Relaxed structures: YGaI2Cl2

Biaxial strain was applied to YGaI2Cl2 in the (001) plane. Positive strain is tensile. Indices refer to the conventional cell of the ordered crystal (P-1). The atoms and the rest of the lattice relaxed, so that the only stress is the imposed one.

YGaI2Cl2 (P-1), relaxed in r2SCAN+rVV10:
{"group": "P-1", "cell": {"a": 7.816, "b": 8.043, "c": 8.354, "alpha": 97.93, "beta": 113.83, "gamma": 111.76}, "sites": [["Cl", "2i", 0.0069, 0.2138, 0.7788], ["Cl", "2i", 0.4065, 0.2082, 0.1796], ["Ga", "1e", 0.5, 0.5, 0], ["Ga", "1h", 0.5, 0.5, 0.5], ["I", "2i", 0.0186, 0.7231, 0.7188], ["I", "2i", 0.4716, 0.1882, 0.6953], ["Y", "1a", 0, 0, 0], ["Y", "1b", 0, 0, 0.5]]}

YGaI2Cl2 (P-1), -2% biaxial strain in the (001) plane, relaxed in r2SCAN+rVV10:
{"group": "P-1", "cell": {"a": 7.656, "b": 7.878, "c": 8.372, "alpha": 99.55, "beta": 111.32, "gamma": 111.74}, "sites": [["Cl", "2i", 0.0116, 0.2203, 0.7865], ["Cl", "2i", 0.4072, 0.2046, 0.1722], ["Ga", "1e", 0.5, 0.5, 0], ["Ga", "1h", 0.5, 0.5, 0.5], ["I", "2i", 0.0145, 0.7151, 0.7095], ["I", "2i", 0.4705, 0.1839, 0.6863], ["Y", "1a", 0, 0, 0], ["Y", "1b", 0, 0, 0.5]]}

YGaI2Cl2 (P-1), -2% biaxial strain in the (001) plane, relaxed in rVV10:
{"group": "P-1", "cell": {"a": 7.614, "b": 7.822, "c": 8.456, "alpha": 100.38, "beta": 110.85, "gamma": 110.61}, "sites": [["Cl", "2i", 0.0103, 0.2235, 0.789], ["Cl", "2i", 0.4073, 0.2006, 0.1685], ["Ga", "1e", 0.5, 0.5, 0], ["Ga", "1h", 0.5, 0.5, 0.5], ["I", "2i", 0.0183, 0.7108, 0.7074], ["I", "2i", 0.4705, 0.1782, 0.6831], ["Y", "1a", 0, 0, 0], ["Y", "1b", 0, 0, 0.5]]}

YGaI2Cl2 (P-1), -1% biaxial strain in the (001) plane, relaxed in r2SCAN+rVV10:
{"group": "P-1", "cell": {"a": 7.732, "b": 7.956, "c": 8.361, "alpha": 98.88, "beta": 112.45, "gamma": 111.72}, "sites": [["Cl", "2i", 0.0096, 0.2174, 0.7834], ["Cl", "2i", 0.4066, 0.2063, 0.1754], ["Ga", "1e", 0.5, 0.5, 0], ["Ga", "1h", 0.5, 0.5, 0.5], ["I", "2i", 0.0163, 0.7187, 0.7134], ["I", "2i", 0.4707, 0.1856, 0.6899], ["Y", "1a", 0, 0, 0], ["Y", "1b", 0, 0, 0.5]]}

YGaI2Cl2 (P-1), -1% biaxial strain in the (001) plane, relaxed in rVV10:
{"group": "P-1", "cell": {"a": 7.69, "b": 7.9, "c": 8.437, "alpha": 99.83, "beta": 111.87, "gamma": 110.59}, "sites": [["Cl", "2i", 0.0088, 0.221, 0.7864], ["Cl", "2i", 0.4065, 0.2021, 0.1712], ["Ga", "1e", 0.5, 0.5, 0], ["Ga", "1h", 0.5, 0.5, 0.5], ["I", "2i", 0.0197, 0.714, 0.7104], ["I", "2i", 0.4705, 0.1793, 0.6858], ["Y", "1a", 0, 0, 0], ["Y", "1b", 0, 0, 0.5]]}

YGaI2Cl2 (P-1), +1% biaxial strain in the (001) plane, relaxed in r2SCAN+rVV10:
{"group": "P-1", "cell": {"a": 7.891, "b": 8.12, "c": 8.352, "alpha": 96.95, "beta": 115.25, "gamma": 111.75}, "sites": [["Cl", "2i", 0.0037, 0.2101, 0.7737], ["Cl", "2i", 0.4067, 0.2101, 0.1842], ["Ga", "1e", 0.5, 0.5, 0], ["Ga", "1h", 0.5, 0.5, 0.5], ["I", "2i", 0.0215, 0.7275, 0.725], ["I", "2i", 0.4728, 0.1911, 0.7015], ["Y", "1a", 0, 0, 0], ["Y", "1b", 0, 0, 0.5]]}

YGaI2Cl2 (P-1), +1% biaxial strain in the (001) plane, relaxed in rVV10:
{"group": "P-1", "cell": {"a": 7.845, "b": 8.06, "c": 8.414, "alpha": 97.98, "beta": 114.68, "gamma": 110.6}, "sites": [["Cl", "2i", 0.0036, 0.2143, 0.7774], ["Cl", "2i", 0.4067, 0.2065, 0.1801], ["Ga", "1e", 0.5, 0.5, 0], ["Ga", "1h", 0.5, 0.5, 0.5], ["I", "2i", 0.0249, 0.7225, 0.7215], ["I", "2i", 0.4729, 0.1842, 0.6966], ["Y", "1a", 0, 0, 0], ["Y", "1b", 0, 0, 0.5]]}

YGaI2Cl2 (P-1), +2% biaxial strain in the (001) plane, relaxed in r2SCAN+rVV10:
{"group": "P-1", "cell": {"a": 7.97, "b": 8.202, "c": 8.352, "alpha": 96.34, "beta": 116.21, "gamma": 111.76}, "sites": [["Cl", "2i", 0.0011, 0.2069, 0.7703], ["Cl", "2i", 0.4059, 0.2109, 0.187], ["Ga", "1e", 0.5, 0.5, 0], ["Ga", "1h", 0.5, 0.5, 0.5], ["I", "2i", 0.0228, 0.731, 0.7286], ["I", "2i", 0.4726, 0.1932, 0.7055], ["Y", "1a", 0, 0, 0], ["Y", "1b", 0, 0, 0.5]]}

YGaI2Cl2 (P-1), +2% biaxial strain in the (001) plane, relaxed in rVV10:
{"group": "P-1", "cell": {"a": 7.925, "b": 8.143, "c": 8.417, "alpha": 96.86, "beta": 116.23, "gamma": 110.62}, "sites": [["Cl", "2i", 0, 0.7898, 0.2285], ["Cl", "2i", 0.4072, 0.2087, 0.1854], ["Ga", "1e", 0.5, 0.5, 0], ["Ga", "1h", 0.5, 0.5, 0.5], ["I", "2i", 0.028, 0.7272, 0.7285], ["I", "2i", 0.4746, 0.1877, 0.7037], ["Y", "1a", 0, 0, 0], ["Y", "1b", 0, 0, 0.5]]}

YGaI2Cl2 (P-1), +2% biaxial strain in the (001) plane, other dimensions held, relaxed in r2SCAN+rVV10:
{"group": "P-1", "cell": {"a": 7.968, "b": 8.199, "c": 8.399, "alpha": 98.21, "beta": 114.03, "gamma": 111.74}, "sites": [["Cl", "2i", 0.0054, 0.2085, 0.7786], ["Cl", "2i", 0.4007, 0.2075, 0.1782], ["Ga", "1e", 0.5, 0.5, 0], ["Ga", "1h", 0.5, 0.5, 0.5], ["I", "2i", 0.0169, 0.7278, 0.7171], ["I", "2i", 0.4658, 0.1891, 0.6942], ["Y", "1a", 0, 0, 0], ["Y", "1b", 0, 0, 0.5]]}

YGaI2Cl2 (P-1), +2% biaxial strain in the (001) plane, other dimensions held, relaxed in rVV10:
{"group": "P-1", "cell": {"a": 7.924, "b": 8.14, "c": 8.467, "alpha": 99.05, "beta": 113.63, "gamma": 110.6}, "sites": [["Cl", "2i", 0.0048, 0.2123, 0.7813], ["Cl", "2i", 0.4011, 0.2038, 0.1749], ["Ga", "1e", 0.5, 0.5, 0], ["Ga", "1h", 0.5, 0.5, 0.5], ["I", "2i", 0.0205, 0.7231, 0.7147], ["I", "2i", 0.4665, 0.1825, 0.6904], ["Y", "1a", 0, 0, 0], ["Y", "1b", 0, 0, 0.5]]}
